Relaxed structures: ZrTi3Fe4

One point defect at a time was put into ZrTi3Fe4: Fe-on-Ti antisite (site 3 of 3); H interstitial. The perfect cell has 32 atoms. Its lattice was held, and the atoms relaxed.

ZrTi3Fe4 (P4/mmm), relaxed in PBEsol:
{"group": "P4/mmm", "cell": {"a": 4.197, "c": 5.959}, "sites": [["Fe", "4i", 0, 0.5, 0.2592], ["Ti", "1b", 0, 0, 0.5], ["Ti", "1c", 0.5, 0.5, 0], ["Ti", "1d", 0.5, 0.5, 0.5], ["Zr", "1a", 0, 0, 0]]}

A neutral Fe-on-Ti antisite (site 3 of 3) in ZrTi3Fe4 (P4/mmm), 32-atom cell, spin-polarized, relaxed in PBEsol:
{"group": "I4/mmm", "cell": {"a": 8.395, "c": 11.919}, "sites": [["Fe", "2b", 0, 0, 0.5], ["Fe", "16n", 0, 0.2498, 0.1204], ["Fe", "16n", 0, 0.2502, 0.3797], ["Ti", "2a", 0, 0, 0], ["Ti", "4c", 0, 0.5, 0], ["Ti", "4d", 0, 0.5, 0.25], ["Ti", "4e", 0, 0, 0.2553], ["Ti", "8h", 0.2461, 0.2461, 0.5], ["Zr", "8f", 0.25, 0.25, 0.25]]}

A neutral Fe-on-Ti antisite (site 3 of 3) in ZrTi3Fe4 (P4/mmm), 32-atom cell, spin-polarized, relaxed in r2SCAN (doubtful):
{"group": "I4/mmm", "cell": {"a": 8.469, "c": 12.0}, "sites": [["Fe", "2b", 0, 0, 0.5], ["Fe", "16n", 0, 0.2472, 0.3809], ["Fe", "16n", 0, 0.25, 0.1203], ["Ti", "2a", 0, 0, 0], ["Ti", "4c", 0, 0.5, 0], ["Ti", "4d", 0, 0.5, 0.25], ["Ti", "4e", 0, 0, 0.2531], ["Ti", "8h", 0.2478, 0.2478, 0.5], ["Zr", "8f", 0.25, 0.25, 0.25]]}

A neutral H interstitial in ZrTi3Fe4 (P4/mmm), 32-atom cell, spin-polarized, relaxed in PBEsol:
{"group": "Immm", "cell": {"a": 8.395, "b": 8.395, "c": 11.919}, "sites": [["Fe", "4i", 0, 0, 0.1298], ["Fe", "4i", 0, 0, 0.3711], ["Fe", "4j", 0, 0.5, 0.1385], ["Fe", "4j", 0, 0.5, 0.3721], ["Fe", "16o", 0.2495, 0.2505, 0.1298], ["H", "2d", 0, 0.5, 0], ["Ti", "4e", 0.2491, 0.5, 0.5], ["Ti", "4f", 0.2475, 0, 0.5], ["Ti", "8l", 0, 0.2495, 0.251], ["Ti", "8m", 0.2494, 0, 0.2489], ["Zr", "4g", 0, 0.2471, 0], ["Zr", "4h", 0, 0.2502, 0.5]]}

A neutral H interstitial in ZrTi3Fe4 (P4/mmm), 32-atom cell, spin-polarized, relaxed in r2SCAN (doubtful):
{"group": "Immm", "cell": {"a": 8.469, "b": 8.469, "c": 12.0}, "sites": [["Fe", "4i", 0, 0, 0.1295], ["Fe", "4i", 0, 0, 0.3715], ["Fe", "4j", 0, 0.5, 0.1375], ["Fe", "4j", 0, 0.5, 0.372], ["Fe", "16o", 0.2496, 0.2504, 0.1293], ["H", "2d", 0, 0.5, 0], ["Ti", "4e", 0.2488, 0.5, 0.5], ["Ti", "4f", 0.247, 0, 0.5], ["Ti", "8l", 0, 0.2496, 0.2509], ["Ti", "8m", 0.2495, 0, 0.249], ["Zr", "4g", 0, 0.2466, 0], ["Zr", "4h", 0, 0.2505, 0.5]]}
